Crystal record: CaLa2O4 (Fd-3m)

CaLa2O4 was built from BaLa2O4 (Fd-3m) by replacing Ba by Ca.

Method
Structure relaxed by HSE06 in the program VASP. Relaxed separately: r2SCAN (VASP), the machine-learned potential MACE-MPA-0 and PBEsol (VASP).

Computing times, on virtual CPUs of a shared Intel Xeon server
Method | k-points | One run
HSE06 (VASP) | 2×2×2 | 5.6 min on 8 CPUs
PBEsol (VASP) | 5×5×5 | 6.3 min on 1 CPU
r2SCAN (VASP) | 5×5×5 | 5.3 min on 2 CPUs
HSE06+BSE (VASP) | 4×4×4 | 35 min on 16 CPUs
MACE-MPA-0 | n/a | under 1 s on 1 CPU
One run is the wall time to compute the 14-atom cell from scratch, at fixed geometry with those k-points, plus any analysis of its bands, orbitals and charges, which differs between methods. Semilocal runs correct the energies, forces and stresses of HSE06 (VASP) for a coarse k-mesh, and a single run's time leaves them out. The time of a method with +BSE in its name includes its semilocal bands and screening, but not the run whose gap it borrows.

The HSE06 k-mesh is coarse, which can put its gap about 0.05 eV off.

Structure
The crystal is cubic (Fd-3m). Its primitive cell in fractional coordinates:
a, b, c = 7.163, 7.163, 7.163 Å; α, β, γ = 60°, 60°, 60°
O 0.8854 0.8854 0.8854
O 0.3646 0.3646 0.3646
O 0.9061 0.3646 0.3646
O 0.3439 0.8854 0.8854
O 0.8854 0.8854 0.3439
O 0.3646 0.3646 0.9061
O 0.3646 0.9061 0.3646
O 0.8854 0.3439 0.8854
Ca 0.75 0.75 0.75
Ca 0.5 0.5 0.5
La 0.125 0.125 0.125
La 0.625 0.125 0.125
La 0.125 0.125 0.625
La 0.125 0.625 0.125

Ca has 4 O at 2.38 Å; La has 6 O at 2.43 Å.

Properties
Property | HSE06 | r2SCAN | MACE-MPA-0 | PBEsol
Band gap (eV) | 5.32 | 4.34 | n/a | 3.79
Formation energy (eV/atom) | −3.303 | −3.458 | −3.358 | −3.243
Volume per atom (Å³) | 18.57 | 18.63 | 18.93 | 18.22
Bulk modulus (GPa) | n/a | n/a | 85 | n/a
Harmonic-mean electron mass (m_e) | n/a | 0.887 | n/a | n/a
Harmonic-mean hole mass (m_e) | n/a | 2.37 | n/a | n/a

In HSE06 the gap is indirect; the valence edge is mainly O p; the conduction edge is mainly La d.

Stability
At 0 K, MACE-MPA-0 finds no imaginary vibration at the zone centre.